Monoclinic TlPF4 from first principles

This crystal was modelled from TlAsF4 (C2) by replacing As by P.

Method
r2SCAN: meta-GGA DFT (our DFT code), gave the structure
HSE06: hybrid DFT (our DFT code), at the r2SCAN geometry
PBEsol: plane-wave DFT (our DFT code), relaxed for itself

Computing times, on virtual CPUs of a shared Intel Xeon server
Method | k-points | One run
r2SCAN (our DFT code) | 6×6×4 | 74 s on 1 CPU
PBEsol (our DFT code) | 6×6×4 | 45 s on 1 CPU
rSCAN (GPAW) | 6×6×4 | not given
r2SCANh (VASP) | 4×4×2 | not given
HSE06 (our DFT code) | 4×4×2 | 59 s on 1 CPU
HSE06+BSE (VASP) | 6×6×4 | not given
One run is the wall time to compute the 6-atom cell from scratch, at fixed geometry with those k-points, plus any analysis of its bands, orbitals and charges, which differs between methods. The time of a method with +BSE in its name includes its semilocal bands and screening, but not the run whose gap it borrows.

A machine-learned potential finds that this structure, once disturbed, distorts and gains at least 7 meV per atom. Spin-orbit coupling is left out of the properties listed below, though the crystal holds Tl. The formation energy's elemental references include orthorhombic P.

Structure
data_TlPF4
_symmetry_space_group_name_H-M 'C2'
_symmetry_Int_Tables_number 5
_cell_length_a 8.281
_cell_length_b 4.805
_cell_length_c 6.052
_cell_angle_alpha 90
_cell_angle_beta 115.35
_cell_angle_gamma 90
loop_
_atom_site_label
_atom_site_fract_x
_atom_site_fract_y
_atom_site_fract_z
F1 0.3897 0.0566 0.1733
F2 0.3553 0.2364 0.5076
P1 0 0.5186 0.5
Tl1 0 0.0517 0

Properties
Property | Method and value
Band gap (eV) | r2SCAN gives 4.35, HSE06 gives 5.26, PBEsol gives 3.96
Formation energy (eV/atom) | r2SCAN gives −2.255, PBEsol gives −2.111
Volume per atom (Å³) | r2SCAN gives 18.14, PBEsol gives 18.31
Mean static permittivity | r2SCAN gives 14.8, PBEsol gives 18.0
Harmonic-mean electron mass (m_e) | r2SCAN gives 1.260, PBEsol gives 1.337

In r2SCAN the gap is indirect; the valence edge is mainly F p, P s and P p; the conduction edge is mainly Tl p and P p. The machine-learned potential SevenNet-l3i5 disagrees on the volume per atom, giving 20.96 Å³. Excitons were added by the Bethe-Salpeter equation (HSE06+BSE, in VASP), on PBEsol bands moved rigidly to the gap of HSE06. In tests, such excitons' binding energies lay up to 35% above those of published calculations. The ions are held still. In a polar crystal their screening weakens the real binding, at times severalfold if it is well under 1 eV. The equation's k-mesh and limited bands can put its refractive index 5% off, or 10% near the absorption edge. HSE06's gap is often 1 to 3 eV too narrow in a wide-gap crystal, and about 1 eV in a thin film, which puts the excitons too low by as much, and an index up to 15% too high. In HSE06+BSE, the lowest direct exciton's binding energy is 1.24 eV, the lowest bright exciton's energy is 4.07 eV and the mean refractive index at 589 nm is 1.86. The binding energy counts from the smallest direct gap, and that exciton is bright. The cohesive energies that follow leave out zero-point motion and spin-orbit coupling. Auxiliary-field quantum Monte Carlo (AFQMC, in our DFT code with VASP) gives a cohesive energy of 3.75 ± 0.10 eV/atom at the r2SCAN geometry, while PBEsol gives 4.05, r2SCAN gives 3.72, Hartree-Fock gives 2.26 and the RPA on Hartree-Fock's orbitals gives 3.45.

Stability
At 0 K, r2SCAN finds no imaginary vibration at the zone centre, though PBEsol finds almost no stiffness against one strain.